Tetragonal Ti6Ru2CoNiCu2 from first principles

This crystal was modelled from Ti3RuCoCu (P4mm; itself made from TiRu by substitution) by replacing 50% of the Co by Ni in an ordered pattern.

Method
Structure relaxed by r2SCAN in our DFT code. Relaxed separately: the hybrid HSE06 (our DFT code), PBEsol (our DFT code) and the machine-learned potential PET-OMat-S.

Computing times, on virtual CPUs of a shared AMD EPYC server
Method | k-points | One run
r2SCAN (our DFT code) | 7×7×7 | 1.7 min on 1 CPU
PBEsol (our DFT code) | 7×7×7 | 64 s on 1 CPU
SCAN (VASP) | 7×7×7 | not given
MS0 (VASP) | 7×7×7 | not given
HSE06 (our DFT code) | 7×7×7 | 88 s on 12 CPUs
HSE12 (our DFT code) | 7×7×7 | 1.7 min on 12 CPUs
PET-OMat-S | n/a | under 1 s on 1 CPU
One run is the wall time to compute the 12-atom cell from scratch, at fixed geometry with those k-points, plus any analysis of its bands, orbitals and charges, which differs between methods.

The properties listed below are for a state with no moment on Co or Ni. HSE06 tends to make a metal's bands too wide and its moments too large, so a GGA is often nearer to measurement. The density of states is a broadened average over interpolated bands, and can be 20% or more from the value at the Fermi level itself.

Structure
Tetragonal, I4mm (No. 107), with a = 4.303 Å, c = 18.071 Å
Ti 4b (0, 1/2, 0.4964), 4b (0, 1/2, 0.1674), 4b (0, 1/2, 0.3359)
Ni 2a (0, 0, 0.4151)
Co 2a (0, 0, 0.9187)
Cu 2a (0, 0, 0.0814), 2a (0, 0, 0.5823)
Ru 2a (0, 0, 0.2513), 2a (0, 0, 0.7518)

Stability
At 0 K, r2SCAN finds no imaginary vibration at the zone centre, though HSE06 finds a vibration that is very soft or unstable.

Properties
Property | r2SCAN | HSE06 | PBEsol | PET-OMat-S
Formation energy (eV/atom) | −0.397 | −0.375 | −0.397 | −0.386
Volume per atom (Å³) | 13.94 | 13.90 | 13.67 | 14.20
Bulk modulus (GPa) | n/a | n/a | 183 | n/a
Density of states within 0.4 eV of E_F (states/eV per atom) | 0.89 | 0.60 | 0.96 | n/a
Shear modulus (GPa) | n/a | n/a | 61 | n/a
Debye temperature from elasticity (K) | n/a | n/a | 400 | n/a

It has no band gap in r2SCAN. It has none in HSE06 or HSE12 either.